Relaxed structures: Ba4Bi3

In Ba4Bi3, one Bi atom in 12 was replaced by Sb or Pb. All runs used one cell of 28 atoms, in which the atoms and the lattice relaxed.

Ba4Bi3 (I-43d), relaxed in r2SCAN (VASP):
{"group": "I-43d", "cell": {"a": 10.673}, "sites": [["Ba", "16c", 0.0724, 0.4276, 0.5724], ["Bi", "12b", 0, 0.25, 0.875]]}

Ba4Bi3 (I-43d), relaxed in PBEsol (VASP):
{"group": "I-43d", "cell": {"a": 10.486}, "sites": [["Ba", "16c", 0.0734, 0.4266, 0.5734], ["Bi", "12b", 0, 0.25, 0.875]]}

Sb substituting for Bi in Ba4Bi3 (I-43d), 1 in 12, relaxed in r2SCAN (VASP):
{"group": "P-4", "cell": {"a": 10.658, "c": 10.661}, "sites": [["Ba", "4h", 0.0713, 0.3191, 0.0529], ["Ba", "4h", 0.0719, 0.1763, 0.7002], ["Ba", "4h", 0.1773, 0.573, 0.448], ["Ba", "4h", 0.3228, 0.5727, 0.8027], ["Bi", "1d", 0.5, 0.5, 0.5], ["Bi", "2g", 0, 0.5, 0.7512], ["Bi", "4h", 0.1252, 0.2501, 0.3764], ["Bi", "4h", 0.2502, 0.6242, 0.1253], ["Sb", "1a", 0, 0, 0]]}

Sb substituting for Bi in Ba4Bi3 (I-43d), 1 in 12, relaxed in PBEsol (VASP):
{"group": "P-4", "cell": {"a": 10.473, "c": 10.473}, "sites": [["Ba", "4h", 0.0723, 0.3199, 0.052], ["Ba", "4h", 0.0728, 0.1753, 0.7014], ["Ba", "4h", 0.1763, 0.574, 0.4489], ["Ba", "4h", 0.3238, 0.5736, 0.8017], ["Bi", "1d", 0.5, 0.5, 0.5], ["Bi", "2g", 0, 0.5, 0.7512], ["Bi", "4h", 0.1252, 0.2501, 0.3766], ["Bi", "4h", 0.2502, 0.6242, 0.1252], ["Sb", "1a", 0, 0, 0]]}

Pb substituting for Bi in Ba4Bi3 (I-43d), 1 in 12, relaxed in r2SCAN (VASP):
{"group": "P-4", "cell": {"a": 10.691, "c": 10.655}, "sites": [["Ba", "4h", 0.0745, 0.181, 0.688], ["Ba", "4h", 0.0778, 0.3334, 0.0482], ["Ba", "4h", 0.178, 0.57, 0.4442], ["Ba", "4h", 0.3198, 0.5714, 0.8003], ["Bi", "1d", 0.5, 0.5, 0.5], ["Bi", "2g", 0, 0.5, 0.743], ["Bi", "4h", 0.1228, 0.2475, 0.3668], ["Bi", "4h", 0.2464, 0.633, 0.1216], ["Pb", "1a", 0, 0, 0]]}

Pb substituting for Bi in Ba4Bi3 (I-43d), 1 in 12, relaxed in PBEsol (VASP):
{"group": "P-4", "cell": {"a": 10.499, "c": 10.473}, "sites": [["Ba", "4h", 0.0757, 0.1796, 0.6902], ["Ba", "4h", 0.0777, 0.333, 0.0476], ["Ba", "4h", 0.177, 0.5715, 0.4462], ["Ba", "4h", 0.3217, 0.573, 0.8002], ["Bi", "1d", 0.5, 0.5, 0.5], ["Bi", "2g", 0, 0.5, 0.7442], ["Bi", "4h", 0.1232, 0.2476, 0.368], ["Bi", "4h", 0.2471, 0.6314, 0.1228], ["Pb", "1a", 0, 0, 0]]}
